Relaxed structures: RbAgHgSe2

Films of RbAgHgSe2 with (010) faces were cut to different thicknesses. Each has the bulk's composition, and bare surfaces. Indices refer to the conventional cell of the ordered crystal (C2/m). The in-plane lattice was held at the bulk's, and all atoms relaxed.

RbAgHgSe2 (C2/m), relaxed in PBEsol:
{"group": "C2/m", "cell": {"a": 13.554, "b": 4.386, "c": 9.994, "beta": 101.53}, "sites": [["Ag", "4i", 0.1434, 0, 0.5748], ["Hg", "4i", 0.0415, 0.5, 0.7078], ["Rb", "4i", 0.1676, 0, 0.1844], ["Se", "4i", 0.1273, 0, 0.8344], ["Se", "4i", 0.1405, 0.5, 0.4315]]}

The (010) surface of RbAgHgSe2 (C2/m), 4.4 Å film, relaxed in r2SCAN:
20
Lattice="10.0566 -0.1033 0 -2.8639 13.7613 0 0 0 15.1929" pbc="T T F"
Se 4.246 3.132 5.204
Se 2.947 10.526 5.204
Rb 7.323 4.04 6.232
Rb -0.13 9.618 6.232
Ag 2.915 4.833 6.433
Ag 4.277 8.825 6.433
Hg 3.616 1.187 6.572
Hg 3.577 12.471 6.572
Se 1.076 6.221 7.386
Se 6.117 7.437 7.386
Se 7.549 0.556 7.807
Se -0.356 13.102 7.807
Hg 5.009 5.591 8.621
Hg 2.184 8.067 8.621
Ag 5.709 1.944 8.76
Ag 1.484 11.714 8.76
Rb 1.302 2.738 8.961
Rb 5.891 10.92 8.961
Se 4.379 3.646 9.989
Se 2.814 10.012 9.989

The (010) surface of RbAgHgSe2 (C2/m), 4.4 Å film, relaxed in PBEsol:
20
Lattice="9.9938 -0.0006 0 -2.7104 13.281 0 0 0 15.1929" pbc="T T F"
Se 4.175 3.563 5.036
Se 3.108 9.717 5.036
Hg 3.59 1.556 6.301
Rb 7.188 3.78 6.258
Rb 0.096 9.5 6.258
Hg 3.693 11.724 6.301
Ag 3.105 5.216 6.535
Ag 4.179 8.065 6.535
Se 7.427 0.354 7.48
Se -0.143 12.926 7.48
Se 1.212 6.286 7.713
Se 6.071 6.995 7.713
Ag 5.534 1.424 8.658
Ag 1.75 11.856 8.658
Rb 1.451 2.86 8.935
Hg 5.049 5.084 8.892
Hg 2.235 8.197 8.892
Rb 5.833 10.421 8.935
Se 4.463 3.077 10.157
Se 2.82 10.204 10.157

The (010) surface of RbAgHgSe2 (C2/m), 6.6 Å film, relaxed in r2SCAN:
30
Lattice="10.0566 -0.1033 0 -2.8639 13.7613 0 0 0 17.3858" pbc="T T F"
Rb 6.938 4.547 6.201
Rb 0.255 9.111 6.201
Se 4.086 1.768 6.263
Se 0.362 5.552 6.251
Se 6.831 8.106 6.251
Se 3.107 11.89 6.263
Hg 6.617 0.419 7.046
Hg 0.576 13.239 7.046
Ag 2.744 5.554 7.182
Ag 4.449 8.104 7.182
Se 7.915 1.919 8.693
Rb 1.34 2.375 8.693
Ag 4.703 2.489 8.693
Se 4.743 5.148 8.693
Hg 0.102 5.829 8.693
Hg 7.091 7.829 8.693
Se 2.45 8.51 8.693
Ag 2.49 11.168 8.693
Rb 5.853 11.283 8.693
Se -0.723 11.739 8.693
Ag 2.744 5.554 10.204
Ag 4.449 8.104 10.204
Hg 6.617 0.419 10.34
Hg 0.576 13.239 10.34
Se 4.086 1.768 11.123
Se 0.362 5.552 11.135
Se 6.831 8.106 11.135
Se 3.107 11.89 11.123
Rb 6.938 4.547 11.185
Rb 0.255 9.111 11.185

The (010) surface of RbAgHgSe2 (C2/m), 6.6 Å film, relaxed in PBEsol:
30
Lattice="9.9938 -0.0006 0 -2.7104 13.281 0 0 0 17.3858" pbc="T T F"
Se 4.088 1.803 6.284
Rb 6.988 4.467 6.254
Se 0.443 5.333 6.258
Se 6.841 7.947 6.258
Rb 0.295 8.814 6.254
Se 3.195 11.477 6.284
Hg 6.518 0.532 7.033
Hg 0.766 12.748 7.033
Ag 2.789 5.392 7.199
Ag 4.494 7.889 7.199
Se 7.956 1.873 8.693
Rb 1.37 2.18 8.693
Ag 4.723 2.449 8.693
Se 4.792 5.06 8.693
Hg 0.179 5.616 8.693
Hg 7.104 7.664 8.693
Se 2.492 8.22 8.693
Ag 2.56 10.832 8.693
Rb 5.913 11.101 8.693
Se -0.672 11.407 8.693
Ag 2.789 5.392 10.187
Ag 4.494 7.889 10.187
Hg 6.518 0.532 10.353
Hg 0.766 12.748 10.353
Se 4.088 1.803 11.102
Rb 6.988 4.467 11.132
Se 0.443 5.333 11.127
Se 6.841 7.947 11.127
Rb 0.295 8.814 11.132
Se 3.195 11.477 11.102

The (010) surface of RbAgHgSe2 (C2/m), 8.8 Å film, relaxed in r2SCAN:
40
Lattice="10.0566 -0.1033 0 -2.8639 13.7613 0 0 0 19.5787" pbc="T T F"
Se 3.805 2.313 5.525
Se 3.388 11.345 5.525
Rb 6.736 4.943 6.354
Rb 0.456 8.715 6.354
Ag 1.962 3.716 6.454
Ag 5.231 9.942 6.454
Hg 3.227 0.226 6.746
Hg 3.965 13.432 6.746
Se 0.13 5.126 7.369
Se 7.063 8.532 7.369
Se 7.506 1.704 7.941
Se -0.313 11.954 7.941
Ag 4.431 2.584 8.071
Ag 2.761 11.074 8.071
Se 4.635 5.126 9.11
Hg 1.981 5.863 9.077
Hg 5.212 7.795 9.077
Se 2.558 8.532 9.11
Rb 0.695 2.103 9.301
Rb 6.498 11.555 9.301
Rb 7.93 4.674 10.278
Rb -0.737 8.984 10.278
Hg 6.644 0.915 10.502
Se 3.989 1.652 10.469
Se 3.203 12.006 10.469
Hg 0.549 12.743 10.502
Ag 4.193 4.193 11.507
Ag 2.999 9.465 11.507
Se 1.119 5.074 11.638
Se 6.074 8.584 11.638
Se 8.495 1.652 12.209
Se -1.302 12.006 12.209
Hg 5.397 6.552 12.833
Hg 1.795 7.106 12.833
Ag 6.663 3.061 13.125
Ag 0.53 10.597 13.125
Rb 1.888 1.834 13.225
Rb 5.304 11.824 13.225
Se 4.82 4.465 14.054
Se 2.373 9.193 14.054

The (010) surface of RbAgHgSe2 (C2/m), 8.8 Å film, relaxed in PBEsol:
40
Lattice="9.9938 -0.0006 0 -2.7104 13.281 0 0 0 19.5787" pbc="T T F"
Se 3.864 2.295 5.514
Se 3.42 10.986 5.514
Rb 6.724 4.913 6.404
Rb 0.56 8.367 6.404
Ag 2.027 3.625 6.482
Ag 5.256 9.656 6.482
Hg 3.254 0.24 6.761
Hg 4.03 13.04 6.761
Se 0.16 4.939 7.392
Se 7.123 8.342 7.392
Se 7.471 1.76 7.967
Ag 4.529 2.536 8.028
Ag 2.755 10.744 8.028
Se -0.187 11.521 7.967
Hg 2.007 5.693 9.079
Hg 5.277 7.588 9.079
Se 4.641 4.97 9.165
Se 2.642 8.31 9.165
Rb 0.736 2.002 9.272
Rb 6.547 11.279 9.272
Rb 7.902 4.638 10.307
Rb -0.619 8.642 10.307
Se 3.998 1.67 10.414
Se 3.286 11.611 10.414
Hg 6.632 0.947 10.5
Hg 0.651 12.333 10.5
Ag 4.11 4.104 11.551
Se 1.168 4.88 11.612
Se 6.115 8.4 11.612
Ag 3.174 9.177 11.551
Se 8.479 1.701 12.186
Se -1.195 11.579 12.186
Hg 5.385 6.4 12.818
Hg 1.899 6.881 12.818
Ag 6.611 3.015 13.097
Ag 0.672 10.265 13.097
Rb 1.915 1.727 13.175
Rb 5.369 11.554 13.175
Se 4.775 4.345 14.065
Se 2.509 8.935 14.065
